Relaxed structures: NiCu

One point defect at a time was put into NiCu: Ni vacancy; Ni-on-Cu antisite. The perfect cell has 32 atoms. Its lattice was held, and the atoms relaxed.

A neutral Ni-on-Cu antisite in NiCu (R-3m), 32-atom cell, spin-polarized, relaxed in PBEsol:
{"group": "R-3m", "cell": {"a": 9.882, "c": 12.206}, "sites": [["Cu", "9e", 0, 0.5, 0], ["Cu", "18f", 0, 0.2497, 0], ["Cu", "18h", 0.0833, 0.1666, 0.6669], ["Ni", "3a", 0, 0, 0], ["Ni", "3b", 0, 0, 0.5], ["Ni", "9d", 0, 0.5, 0.5], ["Ni", "18g", 0, 0.2501, 0.5], ["Ni", "18h", 0.0829, 0.1658, 0.1654]]}
